Relaxed structures: Zn3InAlO6

Hydrostatic pressure was applied to Zn3InAlO6. The atoms and the lattice relaxed at each pressure.

Zn3InAlO6 (R3m), unstable to distortion according to a learned potential, relaxed in PBEsol (VASP):
{"group": "R3m", "cell": {"a": 3.298, "c": 41.711}, "sites": [["Al", "3a", 0, 0, 0.0013], ["In", "3a", 0, 0, 0.865], ["O", "3a", 0, 0, 0.0818], ["O", "3a", 0, 0, 0.1921], ["O", "3a", 0, 0, 0.313], ["O", "3a", 0, 0, 0.6874], ["O", "3a", 0, 0, 0.8101], ["O", "3a", 0, 0, 0.9171], ["Zn", "3a", 0, 0, 0.1299], ["Zn", "3a", 0, 0, 0.2667], ["Zn", "3a", 0, 0, 0.7355]]}

Zn3InAlO6 (R3m), at 2.5 GPa, relaxed in PBEsol (VASP):
{"group": "R3m", "cell": {"a": 3.28, "c": 41.487}, "sites": [["Al", "3a", 0, 0, 0.9984], ["In", "3a", 0, 0, 0.1347], ["O", "3a", 0, 0, 0.0828], ["O", "3a", 0, 0, 0.1901], ["O", "3a", 0, 0, 0.3124], ["O", "3a", 0, 0, 0.6868], ["O", "3a", 0, 0, 0.8089], ["O", "3a", 0, 0, 0.9183], ["Zn", "3a", 0, 0, 0.2642], ["Zn", "3a", 0, 0, 0.7331], ["Zn", "3a", 0, 0, 0.87]]}

Zn3InAlO6 (R3m), at 5 GPa, relaxed in PBEsol (VASP):
{"group": "R3m", "cell": {"a": 3.261, "c": 41.299}, "sites": [["Al", "3a", 0, 0, 0.0019], ["In", "3a", 0, 0, 0.8655], ["O", "3a", 0, 0, 0.0816], ["O", "3a", 0, 0, 0.1901], ["O", "3a", 0, 0, 0.3133], ["O", "3a", 0, 0, 0.6877], ["O", "3a", 0, 0, 0.8097], ["O", "3a", 0, 0, 0.9173], ["Zn", "3a", 0, 0, 0.1299], ["Zn", "3a", 0, 0, 0.2672], ["Zn", "3a", 0, 0, 0.7359]]}

Zn3InAlO6 (R3m), at 7.5 GPa, relaxed in PBEsol (VASP):
{"group": "R3m", "cell": {"a": 3.24, "c": 41.198}, "sites": [["Al", "3a", 0, 0, 0.9979], ["In", "3a", 0, 0, 0.1341], ["O", "3a", 0, 0, 0.0826], ["O", "3a", 0, 0, 0.1906], ["O", "3a", 0, 0, 0.3122], ["O", "3a", 0, 0, 0.6865], ["O", "3a", 0, 0, 0.811], ["O", "3a", 0, 0, 0.9185], ["Zn", "3a", 0, 0, 0.2639], ["Zn", "3a", 0, 0, 0.7325], ["Zn", "3a", 0, 0, 0.8702]]}

Zn3InAlO6 (R3m), at 10 GPa, relaxed in PBEsol (VASP):
{"group": "R3m", "cell": {"a": 3.22, "c": 41.101}, "sites": [["Al", "3a", 0, 0, 0.9976], ["In", "3a", 0, 0, 0.1338], ["O", "3a", 0, 0, 0.0824], ["O", "3a", 0, 0, 0.1908], ["O", "3a", 0, 0, 0.3121], ["O", "3a", 0, 0, 0.6864], ["O", "3a", 0, 0, 0.812], ["O", "3a", 0, 0, 0.9186], ["Zn", "3a", 0, 0, 0.2638], ["Zn", "3a", 0, 0, 0.7322], ["Zn", "3a", 0, 0, 0.8703]]}
